Relaxed structures: MoCoSi

Films of MoCoSi with (110) faces were cut to different thicknesses. Each has the bulk's composition, and bare surfaces. Indices refer to the conventional cell of the ordered crystal (F-43m). The in-plane lattice was held at the bulk's, and all atoms relaxed.

MoCoSi (F-43m), spin-polarized, relaxed in PBE (Quantum ESPRESSO):
{"group": "F-43m", "cell": {"a": 5.546}, "sites": [["Co", "4a", 0, 0, 0], ["Mo", "4c", 0.25, 0.25, 0.25], ["Si", "4d", 0.25, 0.25, 0.75]]}

The (110) surface of MoCoSi (F-43m), 3.9 Å film, spin-polarized, relaxed in PBE (Quantum ESPRESSO):
6
Lattice="5.5461 0 0 0 3.9217 0 0 0 14.9606" pbc="T T F"
Si 1.345 0 6.467
Mo 4.197 0 6.625
Co 2.777 1.961 6.571
Mo 1.424 1.961 8.335
Co 0.004 0 8.39
Si 4.118 1.961 8.494

The (110) surface of MoCoSi (F-43m), 5.9 Å film, spin-polarized, relaxed in PBE (Quantum ESPRESSO):
9
Lattice="5.5461 0 0 0 3.9217 0 0 0 16.9213" pbc="T T F"
Si 1.365 0 6.436
Mo 4.181 0 6.554
Co 2.818 1.961 6.644
Co 5.494 0 8.461
Mo 1.353 1.961 8.461
Si 4.155 1.961 8.461
Co 2.818 1.961 10.277
Mo 4.181 0 10.367
Si 1.365 0 10.485

The (110) surface of MoCoSi (F-43m), 7.8 Å film, spin-polarized, relaxed in PBE (Quantum ESPRESSO):
12
Lattice="5.5461 0 0 0 3.9217 0 0 0 18.8819" pbc="T T F"
Si 1.349 0 6.393
Mo 4.205 0 6.57
Co 2.81 1.961 6.648
Mo 1.36 1.961 8.411
Co 5.528 0 8.487
Si 4.159 1.961 8.462
Si 1.386 0 10.42
Co 2.755 1.961 10.395
Mo 4.133 0 10.471
Co 0.037 0 12.234
Mo 1.432 1.961 12.312
Si 4.122 1.961 12.489

The (110) surface of MoCoSi (F-43m), 9.8 Å film, spin-polarized, relaxed in PBE (Quantum ESPRESSO):
15
Lattice="5.5461 0 0 0 3.9217 0 0 0 20.8425" pbc="T T F"
Si 1.346 0 6.401
Mo 4.207 0 6.567
Co 2.809 1.961 6.656
Mo 1.364 1.961 8.422
Si 4.161 1.961 8.448
Co 5.524 0 8.509
Si 1.392 0 10.421
Mo 4.146 0 10.421
Co 2.783 1.961 10.421
Co 5.524 0 12.333
Mo 1.364 1.961 12.42
Si 4.161 1.961 12.395
Co 2.809 1.961 14.187
Mo 4.207 0 14.276
Si 1.346 0 14.441
